Trigonal Cd6Hg2S3Se5 from first principles

This crystal was derived from Cd6Zn2S3Se5 (R3m; itself made from CdSe by substitution) by replacing Zn by Hg.

Method
The geometry is from PBEsol (420 eV cutoff) under symmetry constraints. Single-point runs followed with r2SCAN+SOC. Values from the machine-learned potential PET-OMAD-S follow a separate relaxation.

Computing times, on virtual CPUs of a shared Intel Xeon (Granite Rapids) server
Method | k-points | One run
PBEsol | 10×10×10 | 3 min on 12 CPUs
r2SCAN+SOC | 10×10×10 | 24 min on 16 CPUs
PET-OMAD-S | n/a | under 1 s on 1 CPU
One run is the wall time to compute the 16-atom cell from scratch, at fixed geometry with those k-points, plus any analysis of its bands, orbitals and charges, which differs between methods.

A machine-learned potential finds that this structure, once disturbed, distorts and gains at least 71 meV per atom. The density of states is a broadened average over interpolated bands, and can be 20% or more from the value at the Fermi level itself. The orbitals' densities at the program's own Fermi level add up to more than the PBEsol density of states. Two such values in three are over 10% too low, and some by half. The formation energy's elemental references include the S8 molecule.

Properties
Property | Method and value
Formation energy (eV/atom) | PBEsol gives −0.386, PET-OMAD-S gives −0.382
Volume per atom (Å³) | PBEsol gives 21.45, PET-OMAD-S gives 21.47
Density of states within 0.4 eV of E_F (states/eV per atom) | PBEsol gives 0.23, r2SCAN+SOC gives 0.16

It has no band gap in PBEsol.

Stability
At 0 K, PET-OMAD-S finds it unstable, with imaginary vibration at the zone centre (down to 80i cm⁻¹).

Structure
The crystal is trigonal (R3m). Its primitive cell in POSCAR format:
Cd6Hg2S3Se5
1.0
1.9609 3.3965 0
-1.9609 3.3965 0
0 -2.2643 25.7665
S Hg Se Cd
3 2 5 6
Direct
0.5645 0.5645 0.6935
0.9371 0.9371 0.8112
0.3112 0.3112 0.9337
0.502 0.502 0.5059
0.624 0.624 0.872
0.6854 0.6854 0.0561
0.0613 0.0613 0.1838
0.4372 0.4372 0.3116
0.8131 0.8131 0.4392
0.1903 0.1903 0.5708
0.9969 0.9969 0.9906
0.3729 0.3729 0.1187
0.7491 0.7491 0.2472
0.1253 0.1253 0.3758
0.8787 0.8787 0.636
0.2513 0.2513 0.7538